Relaxed structures: MgZn4Se3Te2

Biaxial strain was applied to MgZn4Se3Te2 in the (001) plane. Positive strain is tensile. Indices refer to the conventional cell of the ordered crystal (Cm). The atoms and the rest of the lattice relaxed, so that the only stress is the imposed one.

MgZn4Se3Te2 (Cm), -2% biaxial strain in the (001) plane, relaxed in r2SCAN:
{"group": "Cm", "cell": {"a": 13.554, "b": 4.099, "c": 10.284, "beta": 117.98}, "sites": [["Mg", "2a", 0.0868, 0.5, 0.4007], ["Se", "2a", 0.1048, 0.5, 0.6618], ["Se", "2a", 0.2006, 0, 0.0474], ["Se", "2a", 0.4942, 0.5, 0.2416], ["Te", "2a", 0.3033, 0.5, 0.4421], ["Te", "2a", 0.4017, 0, 0.8537], ["Zn", "2a", 0.0092, 0, 0.013], ["Zn", "2a", 0.1934, 0, 0.8037], ["Zn", "2a", 0.2971, 0.5, 0.1821], ["Zn", "2a", 0.4089, 0, 0.6039]]}

MgZn4Se3Te2 (Cm), -2% biaxial strain in the (001) plane, relaxed in PBEsol:
{"group": "Cm", "cell": {"a": 13.464, "b": 4.073, "c": 10.234, "beta": 117.9}, "sites": [["Mg", "2a", 0.0864, 0.5, 0.4012], ["Se", "2a", 0.1055, 0.5, 0.6636], ["Se", "2a", 0.2007, 0, 0.0478], ["Se", "2a", 0.4936, 0.5, 0.2399], ["Te", "2a", 0.3038, 0.5, 0.442], ["Te", "2a", 0.4015, 0, 0.853], ["Zn", "2a", 0.009, 0, 0.012], ["Zn", "2a", 0.1937, 0, 0.8047], ["Zn", "2a", 0.2969, 0.5, 0.182], ["Zn", "2a", 0.409, 0, 0.6038]]}

MgZn4Se3Te2 (Cm), -1% biaxial strain in the (001) plane, relaxed in r2SCAN:
{"group": "Cm", "cell": {"a": 13.693, "b": 4.14, "c": 10.262, "beta": 118.79}, "sites": [["Mg", "2a", 0.0874, 0.5, 0.4003], ["Se", "2a", 0.1044, 0.5, 0.662], ["Se", "2a", 0.2003, 0, 0.0476], ["Se", "2a", 0.4938, 0.5, 0.2421], ["Te", "2a", 0.3032, 0.5, 0.4424], ["Te", "2a", 0.4015, 0, 0.854], ["Zn", "2a", 0.0094, 0, 0.0129], ["Zn", "2a", 0.1936, 0, 0.8034], ["Zn", "2a", 0.2973, 0.5, 0.1818], ["Zn", "2a", 0.4092, 0, 0.6036]]}

MgZn4Se3Te2 (Cm), -1% biaxial strain in the (001) plane, relaxed in PBEsol:
{"group": "Cm", "cell": {"a": 13.602, "b": 4.115, "c": 10.21, "beta": 118.73}, "sites": [["Mg", "2a", 0.0871, 0.5, 0.4008], ["Se", "2a", 0.105, 0.5, 0.6638], ["Se", "2a", 0.2003, 0, 0.048], ["Se", "2a", 0.4932, 0.5, 0.2404], ["Te", "2a", 0.3037, 0.5, 0.4423], ["Te", "2a", 0.4012, 0, 0.8533], ["Zn", "2a", 0.0092, 0, 0.012], ["Zn", "2a", 0.1939, 0, 0.8043], ["Zn", "2a", 0.297, 0.5, 0.1816], ["Zn", "2a", 0.4093, 0, 0.6035]]}

MgZn4Se3Te2 (Cm), +1% biaxial strain in the (001) plane, relaxed in r2SCAN:
{"group": "Cm", "cell": {"a": 13.969, "b": 4.224, "c": 10.229, "beta": 120.45}, "sites": [["Mg", "2a", 0.4118, 0, 0.6006], ["Se", "2a", 0.0067, 0, 0.757], ["Se", "2a", 0.3002, 0.5, 0.952], ["Se", "2a", 0.3964, 0, 0.3376], ["Te", "2a", 0.0989, 0.5, 0.1454], ["Te", "2a", 0.1971, 0, 0.5572], ["Zn", "2a", 0.0902, 0.5, 0.3969], ["Zn", "2a", 0.2024, 0, 0.8188], ["Zn", "2a", 0.3061, 0.5, 0.1972], ["Zn", "2a", 0.4903, 0.5, 0.9874]]}

MgZn4Se3Te2 (Cm), +1% biaxial strain in the (001) plane, relaxed in PBEsol:
{"group": "Cm", "cell": {"a": 13.877, "b": 4.198, "c": 10.171, "beta": 120.42}, "sites": [["Mg", "2a", 0.0882, 0.5, 0.3999], ["Se", "2a", 0.1041, 0.5, 0.6642], ["Se", "2a", 0.1997, 0, 0.0484], ["Se", "2a", 0.4925, 0.5, 0.2412], ["Te", "2a", 0.3036, 0.5, 0.4429], ["Te", "2a", 0.4008, 0, 0.854], ["Zn", "2a", 0.0096, 0, 0.0118], ["Zn", "2a", 0.1942, 0, 0.8036], ["Zn", "2a", 0.2973, 0.5, 0.1809], ["Zn", "2a", 0.4099, 0, 0.6031]]}

MgZn4Se3Te2 (Cm), +2% biaxial strain in the (001) plane, relaxed in r2SCAN:
{"group": "Cm", "cell": {"a": 14.108, "b": 4.266, "c": 10.217, "beta": 121.3}, "sites": [["Mg", "2a", 0.0885, 0.5, 0.399], ["Se", "2a", 0.1033, 0.5, 0.6626], ["Se", "2a", 0.1996, 0, 0.0482], ["Se", "2a", 0.4931, 0.5, 0.2434], ["Te", "2a", 0.3028, 0.5, 0.443], ["Te", "2a", 0.401, 0, 0.8548], ["Zn", "2a", 0.0098, 0, 0.0125], ["Zn", "2a", 0.194, 0, 0.8026], ["Zn", "2a", 0.2978, 0.5, 0.181], ["Zn", "2a", 0.4101, 0, 0.6029]]}

MgZn4Se3Te2 (Cm), +2% biaxial strain in the (001) plane, relaxed in PBEsol:
{"group": "Cm", "cell": {"a": 14.015, "b": 4.24, "c": 10.157, "beta": 121.29}, "sites": [["Mg", "2a", 0.0886, 0.5, 0.3994], ["Se", "2a", 0.1038, 0.5, 0.6644], ["Se", "2a", 0.1995, 0, 0.0486], ["Se", "2a", 0.4923, 0.5, 0.2417], ["Te", "2a", 0.3035, 0.5, 0.4431], ["Te", "2a", 0.4007, 0, 0.8542], ["Zn", "2a", 0.0097, 0, 0.0117], ["Zn", "2a", 0.1943, 0, 0.8033], ["Zn", "2a", 0.2975, 0.5, 0.1806], ["Zn", "2a", 0.4101, 0, 0.6029]]}

MgZn4Se3Te2 (Cm), +2% biaxial strain in the (001) plane, other dimensions held, relaxed in r2SCAN:
{"group": "Cm", "cell": {"a": 14.107, "b": 4.266, "c": 10.294, "beta": 120.1}, "sites": [["Mg", "2a", 0.0882, 0.5, 0.3986], ["Se", "2a", 0.1035, 0.5, 0.6623], ["Se", "2a", 0.1996, 0, 0.0482], ["Se", "2a", 0.4929, 0.5, 0.2427], ["Te", "2a", 0.3036, 0.5, 0.4439], ["Te", "2a", 0.4011, 0, 0.8547], ["Zn", "2a", 0.0092, 0, 0.0118], ["Zn", "2a", 0.1939, 0, 0.803], ["Zn", "2a", 0.2977, 0.5, 0.1817], ["Zn", "2a", 0.4103, 0, 0.6031]]}

MgZn4Se3Te2 (Cm), +2% biaxial strain in the (001) plane, other dimensions held, relaxed in PBEsol:
{"group": "Cm", "cell": {"a": 14.014, "b": 4.24, "c": 10.238, "beta": 120.05}, "sites": [["Mg", "2a", 0.4118, 0, 0.6011], ["Se", "2a", 0.008, 0, 0.7591], ["Se", "2a", 0.3005, 0.5, 0.9514], ["Se", "2a", 0.396, 0, 0.3359], ["Te", "2a", 0.0991, 0.5, 0.1458], ["Te", "2a", 0.1956, 0, 0.5559], ["Zn", "2a", 0.0896, 0.5, 0.3967], ["Zn", "2a", 0.2027, 0, 0.8186], ["Zn", "2a", 0.3058, 0.5, 0.1963], ["Zn", "2a", 0.491, 0.5, 0.9891]]}
